Relaxed structures: VIr2Zn

In VIr2Zn, one Zn atom in 8 was replaced by Cu or Ga. All runs used one cell of 32 atoms, in which the atoms and the lattice relaxed.

VIr2Zn (P4/mmm), relaxed in r2SCAN:
{"group": "P4/mmm", "cell": {"a": 2.822, "c": 6.873}, "sites": [["Ir", "2h", 0.5, 0.5, 0.2413], ["V", "1a", 0, 0, 0], ["Zn", "1b", 0, 0, 0.5]]}

VIr2Zn (P4/mmm), relaxed in r2SCAN+SOC:
{"group": "P4/mmm", "cell": {"a": 2.813, "c": 6.916}, "sites": [["Ir", "2h", 0.5, 0.5, 0.2411], ["V", "1a", 0, 0, 0], ["Zn", "1b", 0, 0, 0.5]]}

VIr2Zn (P4/mmm), relaxed in HSE06:
{"group": "P4/mmm", "cell": {"a": 2.827, "c": 6.848}, "sites": [["Ir", "2h", 0.5, 0.5, 0.2366], ["V", "1a", 0, 0, 0], ["Zn", "1b", 0, 0, 0.5]]}

VIr2Zn (P4/mmm), relaxed in HSE12:
{"group": "P4/mmm", "cell": {"a": 2.837, "c": 6.787}, "sites": [["Ir", "2h", 0.5, 0.5, 0.2364], ["V", "1a", 0, 0, 0], ["Zn", "1b", 0, 0, 0.5]]}

Cu substituting for Zn in VIr2Zn (P4/mmm), 1 in 8, relaxed in r2SCAN:
{"group": "I4/mmm", "cell": {"a": 7.972, "c": 13.735}, "sites": [["Cu", "2a", 0, 0, 0], ["Ir", "16n", 0, 0.2485, 0.13], ["Ir", "16n", 0, 0.2503, 0.3714], ["V", "4d", 0, 0.5, 0.25], ["V", "4e", 0, 0, 0.2522], ["V", "8f", 0.25, 0.25, 0.25], ["Zn", "2b", 0, 0, 0.5], ["Zn", "4c", 0, 0.5, 0], ["Zn", "8h", 0.2469, 0.2469, 0]]}

Cu substituting for Zn in VIr2Zn (P4/mmm), 1 in 8, relaxed in PBEsol:
{"group": "I4/mmm", "cell": {"a": 7.867, "c": 13.919}, "sites": [["Cu", "2a", 0, 0, 0], ["Ir", "16n", 0, 0.2482, 0.1296], ["Ir", "16n", 0, 0.2505, 0.3713], ["V", "4d", 0, 0.5, 0.25], ["V", "4e", 0, 0, 0.2523], ["V", "8f", 0.25, 0.25, 0.25], ["Zn", "2b", 0, 0, 0.5], ["Zn", "4c", 0, 0.5, 0], ["Zn", "8h", 0.2471, 0.2471, 0]]}

Cu substituting for Zn in VIr2Zn (P4/mmm), 1 in 8, relaxed in r2SCAN+SOC:
{"group": "I4/mmm", "cell": {"a": 7.946, "c": 13.833}, "sites": [["Cu", "2a", 0, 0, 0], ["Ir", "16n", 0, 0.2484, 0.1301], ["Ir", "16n", 0, 0.2504, 0.3713], ["V", "4d", 0, 0.5, 0.25], ["V", "4e", 0, 0, 0.2526], ["V", "8f", 0.25, 0.25, 0.25], ["Zn", "2b", 0, 0, 0.5], ["Zn", "4c", 0, 0.5, 0], ["Zn", "8h", 0.2467, 0.2467, 0]]}

Cu substituting for Zn in VIr2Zn (P4/mmm), 1 in 8, relaxed in HSE06:
{"group": "I4/mmm", "cell": {"a": 7.999, "c": 13.666}, "sites": [["Cu", "2a", 0, 0, 0], ["Ir", "16n", 0, 0.2491, 0.1331], ["Ir", "16n", 0, 0.2501, 0.3694], ["V", "4d", 0, 0.5, 0.25], ["V", "4e", 0, 0, 0.253], ["V", "8f", 0.25, 0.25, 0.25], ["Zn", "2b", 0, 0, 0.5], ["Zn", "4c", 0, 0.5, 0], ["Zn", "8h", 0.246, 0.246, 0]]}

Cu substituting for Zn in VIr2Zn (P4/mmm), 1 in 8, relaxed in HSE12:
{"group": "I4/mmm", "cell": {"a": 8.022, "c": 13.538}, "sites": [["Cu", "2a", 0, 0, 0], ["Ir", "16n", 0, 0.2494, 0.1328], ["Ir", "16n", 0, 0.2498, 0.3694], ["V", "4d", 0, 0.5, 0.25], ["V", "4e", 0, 0, 0.2519], ["V", "8f", 0.25, 0.25, 0.25], ["Zn", "2b", 0, 0, 0.5], ["Zn", "4c", 0, 0.5, 0], ["Zn", "8h", 0.2462, 0.2462, 0]]}

Ga substituting for Zn in VIr2Zn (P4/mmm), 1 in 8, relaxed in r2SCAN:
{"group": "I4/mmm", "cell": {"a": 7.972, "c": 13.785}, "sites": [["Ga", "2a", 0, 0, 0], ["Ir", "16n", 0, 0.2495, 0.128], ["Ir", "16n", 0, 0.2502, 0.37], ["V", "4d", 0, 0.5, 0.25], ["V", "4e", 0, 0, 0.2499], ["V", "8f", 0.25, 0.25, 0.25], ["Zn", "2b", 0, 0, 0.5], ["Zn", "4c", 0, 0.5, 0], ["Zn", "8h", 0.2468, 0.2468, 0.5]]}

Ga substituting for Zn in VIr2Zn (P4/mmm), 1 in 8, relaxed in PBEsol:
{"group": "I4/mmm", "cell": {"a": 7.896, "c": 13.87}, "sites": [["Ga", "2a", 0, 0, 0], ["Ir", "16n", 0, 0.2497, 0.1282], ["Ir", "16n", 0, 0.2501, 0.37], ["V", "4d", 0, 0.5, 0.25], ["V", "4e", 0, 0, 0.2497], ["V", "8f", 0.25, 0.25, 0.25], ["Zn", "2b", 0, 0, 0.5], ["Zn", "4c", 0, 0.5, 0], ["Zn", "8h", 0.2468, 0.2468, 0.5]]}

Ga substituting for Zn in VIr2Zn (P4/mmm), 1 in 8, relaxed in r2SCAN+SOC:
{"group": "I4/mmm", "cell": {"a": 7.953, "c": 13.853}, "sites": [["Ga", "2a", 0, 0, 0], ["Ir", "16n", 0, 0.2495, 0.128], ["Ir", "16n", 0, 0.2502, 0.3699], ["V", "4d", 0, 0.5, 0.25], ["V", "4e", 0, 0, 0.2499], ["V", "8f", 0.25, 0.25, 0.25], ["Zn", "2b", 0, 0, 0.5], ["Zn", "4c", 0, 0.5, 0], ["Zn", "8h", 0.2467, 0.2467, 0.5]]}

Ga substituting for Zn in VIr2Zn (P4/mmm), 1 in 8, relaxed in HSE06:
{"group": "I4/mmm", "cell": {"a": 7.983, "c": 13.73}, "sites": [["Ga", "2a", 0, 0, 0], ["Ir", "16n", 0, 0.2491, 0.1298], ["Ir", "16n", 0, 0.2503, 0.3678], ["V", "4d", 0, 0.5, 0.25], ["V", "4e", 0, 0, 0.2503], ["V", "8f", 0.25, 0.25, 0.25], ["Zn", "2b", 0, 0, 0.5], ["Zn", "4c", 0, 0.5, 0], ["Zn", "8h", 0.2467, 0.2467, 0.5]]}

Ga substituting for Zn in VIr2Zn (P4/mmm), 1 in 8, relaxed in HSE12:
{"group": "I4/mmm", "cell": {"a": 8.024, "c": 13.584}, "sites": [["Ga", "2a", 0, 0, 0], ["Ir", "16n", 0, 0.2488, 0.1301], ["Ir", "16n", 0, 0.2504, 0.3674], ["V", "4d", 0, 0.5, 0.25], ["V", "4e", 0, 0, 0.2502], ["V", "8f", 0.25, 0.25, 0.25], ["Zn", "2b", 0, 0, 0.5], ["Zn", "4c", 0, 0.5, 0], ["Zn", "8h", 0.2467, 0.2467, 0.5]]}
